TiV3O8 (P2/m)

The starting structure is that of VO2 (P4_2/mnm), with 1/4 of the V replaced by Ti in one ordered arrangement.

Method
Our DFT code relaxed the cell in PBE, with our DFT code's soft PAW datasets, plane waves to 420 eV, Gaussian smearing of 0.1 eV. That geometry also served for PBE+U (GPAW; U = 3.25 eV on V 3d) and r2SCAN+rVV10 (VASP). A copy was also relaxed with the machine-learned potential SevenNet-l3i5.

Computing times, on virtual CPUs of a shared Intel Xeon (Granite Rapids) server
Method | k-points | One run
PBE (our DFT code) | 7×11×4 | 56 s on 8 CPUs
PBE+U (GPAW) | 7×11×4 | not given
r2SCAN+rVV10 (VASP) | 7×11×4 | not given
HSE06 (our DFT code) | 4×6×2 | 2.4 min on 6 CPUs
SevenNet-l3i5 | n/a | under 1 s on 1 CPU
One run is the wall time to compute the 12-atom cell from scratch, at fixed geometry with those k-points, plus any analysis of its bands, orbitals and charges, which differs between methods.

The density of states is a broadened average over interpolated bands, and can be 20% or more from the value at the Fermi level itself. PBE often misses the gap of magnetic compounds like this one. The spins were started parallel, and another order may lie lower.

Properties
Property | Method and value
Formation energy (eV/atom) | PBE gives −2.498
Bulk modulus (GPa) | SevenNet-l3i5 gives 225
Density of states within 0.4 eV of E_F (states/eV per atom) | PBE gives 0.46, PBE+U gives 0.03, r2SCAN+rVV10 gives 0.40

Stability
At 0 K, SevenNet-l3i5 finds it unstable, with imaginary vibration at the zone centre (down to 119i cm⁻¹).

Structure
The crystal is monoclinic (P2/m). Its primitive cell in extended XYZ format, in Å:
12
Lattice="4.6014 0 -0.0141 0 2.8706 0 -0.0282 0 9.2215" pbc="T T T"
O 1.333 0 8.306
O 3.24 0 0.901
O 3.639 1.435 7.83
O 0.934 1.435 1.378
O 1.383 0 3.679
O 3.19 0 5.529
O 3.722 1.435 3.168
O 0.851 1.435 6.039
Ti 2.287 1.435 4.604
V -0.006 0 6.964
V 2.301 1.435 -0.007
V 4.579 0 2.244